Relaxed structures: TaSnS4

In a sheet of TaSnS4, a fraction x of the S atoms was replaced by Se. Every composition used one cell of 12 atoms with 8 of these sites, and the atoms and the in-plane lattice relaxed.

A sheet of TaSnS4, relaxed in r2SCAN (VASP):
12
Lattice="0 -7.092 0 6.4807 3.546 0 0 0 15.9024" pbc="T T F"
S 2.219 -3.546 6.534
S 5.243 -1.773 6.527
S 2.219 0 6.534
S 5.243 1.773 6.527
Sn 0 -3.546 7.951
Ta 3.24 -1.773 7.951
Sn 0 0 7.951
Ta 3.24 1.773 7.951
S 1.238 -5.319 9.376
S 4.262 -3.546 9.368
S 1.238 -1.773 9.376
S 4.262 0 9.368

A sheet of TaSnS4, relaxed in WC (GPAW):
12
Lattice="0 -6.9902 0 6.4528 3.4951 0 0 0 15.9024" pbc="T T F"
S 2.215 -3.495 6.52
S 5.211 -1.748 6.511
S 2.215 0 6.52
S 5.211 1.748 6.511
Sn 0 -3.495 7.951
Ta 3.226 -1.748 7.951
Sn 0 0 7.951
Ta 3.226 1.748 7.951
S 1.241 -5.243 9.392
S 4.238 -3.495 9.382
S 1.241 -1.748 9.392
S 4.238 0 9.382

A sheet of TaSnSeS3, relaxed in r2SCAN (VASP):
12
Lattice="0 -7.1267 0 6.567 3.5633 0 0 0 15.9164" pbc="T T F"
Se 5.33 1.782 6.356
S 5.299 -1.782 6.548
S 2.257 -3.574 6.56
S 2.257 0.011 6.56
Sn 0 -3.563 7.958
Ta 3.284 -1.782 7.958
Sn 0 0 7.958
Ta 3.284 1.782 7.958
S 4.31 -3.574 9.357
S 1.268 -1.782 9.368
S 4.31 0.011 9.357
Se 1.237 -5.345 9.561

A sheet of TaSnSeS3, relaxed in PBEsol (VASP):
12
Lattice="0 -7.0107 0 6.5308 3.5054 0 0 0 15.9164" pbc="T T F"
Se 5.286 1.753 6.341
S 2.248 -3.515 6.547
S 5.258 -1.753 6.531
S 2.248 0.009 6.547
Sn 0 -3.505 7.958
Ta 3.265 -1.753 7.958
Sn 0 0 7.958
Ta 3.265 1.753 7.958
S 4.283 -3.515 9.369
S 1.273 -1.753 9.385
S 4.283 0.009 9.369
Se 1.245 -5.258 9.576

A sheet of TaSnSeS3, relaxed in WC (GPAW):
12
Lattice="0 -7.0302 0 6.5356 3.5151 0 0 0 15.9164" pbc="T T F"
Se 5.292 1.758 6.342
S 2.248 -3.524 6.548
S 5.263 -1.758 6.532
S 2.248 0.009 6.548
Sn 0 -3.515 7.958
Ta 3.268 -1.758 7.958
Sn 0 0 7.958
Ta 3.268 1.758 7.958
S 4.287 -3.524 9.369
S 1.272 -1.758 9.384
S 4.287 0.009 9.369
Se 1.244 -5.273 9.574

A sheet of Ta2Sn2Se5S3, relaxed in r2SCAN (VASP):
12
Lattice="0 -7.2346 0 6.6949 3.6173 0 0 0 15.976" pbc="T T F"
Se 5.374 -1.811 6.415
Se 5.374 1.811 6.415
Se 2.362 -3.617 6.457
S 2.326 0 6.674
Sn 0.048 -3.617 7.838
Sn 6.678 -3.617 7.949
Ta 3.339 -1.765 8.11
Ta 3.339 1.765 8.11
S 4.384 -3.617 9.382
S 4.44 0 9.393
Se 1.252 -5.398 9.556
Se 1.252 -1.836 9.556

A sheet of Ta2Sn2Se5S3, relaxed in PBEsol (VASP):
12
Lattice="0 -7.1159 0 6.6562 3.558 0 0 0 15.976" pbc="T T F"
Se 2.381 -3.558 6.445
Se 5.309 -1.797 6.398
Se 5.309 1.797 6.398
S 2.311 0 6.679
Sn 0.058 -3.558 7.789
Sn 6.639 -3.558 7.961
Ta 3.322 -1.733 8.127
Ta 3.322 1.733 8.127
S 4.363 -3.558 9.41
S 4.443 0 9.397
Se 1.241 -5.29 9.563
Se 1.241 -1.826 9.563

A sheet of Ta2Sn2Se5S3, relaxed in WC (GPAW):
12
Lattice="0 -7.133 0 6.66 3.5665 0 0 0 15.976" pbc="T T F"
Se 2.38 -3.566 6.447
Se 5.314 -1.8 6.399
Se 5.314 1.8 6.399
S 2.315 0 6.677
Sn 0.055 -3.566 7.79
Sn 6.646 -3.566 7.952
Ta 3.323 -1.739 8.13
Ta 3.323 1.739 8.13
S 4.368 -3.566 9.409
S 4.445 0 9.399
Se 1.239 -5.305 9.562
Se 1.239 -1.828 9.562

A sheet of Ta2Sn2Se7S, relaxed in r2SCAN (VASP):
12
Lattice="0 -7.323 0 6.759 3.6615 0 0 0 16.0158" pbc="T T F"
Se 2.406 -3.662 6.514
Se 5.411 -1.841 6.456
Se 2.34 0 6.514
Se 5.411 1.841 6.456
Sn 0.046 -3.662 7.849
Sn 6.742 -3.662 7.941
Ta 3.366 -1.785 8.147
Ta 3.366 1.785 8.147
S 4.466 0 9.389
Se 1.267 -5.481 9.551
Se 4.465 -3.662 9.58
Se 1.267 -1.842 9.551

A sheet of Ta2Sn2Se7S, relaxed in WC (GPAW):
12
Lattice="0 -7.2065 0 6.7216 3.6033 0 0 0 16.0158" pbc="T T F"
Se 5.341 -1.819 6.436
Se 5.341 1.819 6.436
Se 2.42 -3.603 6.508
Se 2.344 0 6.515
Sn 0.05 -3.603 7.805
Sn 6.714 -3.603 7.92
Ta 3.349 -1.758 8.176
Ta 3.349 1.758 8.176
S 4.473 0 9.409
Se 1.246 -5.38 9.554
Se 4.457 -3.603 9.606
Se 1.246 -1.827 9.554

A sheet of TaSnSe4, relaxed in r2SCAN (VASP):
12
Lattice="0 -7.345 0 6.772 3.6725 0 0 0 16.0356" pbc="T T F"
Se 2.328 -3.672 6.487
Se 5.463 -1.836 6.473
Se 2.328 0 6.487
Se 5.463 1.836 6.473
Sn 0 -3.672 8.018
Ta 3.386 -1.836 8.018
Sn 0 0 8.018
Ta 3.386 1.836 8.018
Se 4.444 -3.672 9.548
Se 4.444 0 9.548
Se 1.309 -5.509 9.562
Se 1.309 -1.836 9.562

A sheet of TaSnSe4, relaxed in WC (GPAW):
12
Lattice="0 -7.2244 0 6.7365 3.6122 0 0 0 16.0356" pbc="T T F"
Se 2.315 -3.612 6.474
Se 5.42 -1.806 6.457
Se 2.315 0 6.474
Se 5.42 1.806 6.457
Sn 0 -3.612 8.018
Ta 3.368 -1.806 8.018
Sn 0 0 8.018
Ta 3.368 1.806 8.018
Se 1.316 -5.418 9.578
Se 4.422 -3.612 9.562
Se 1.316 -1.806 9.578
Se 4.422 0 9.562
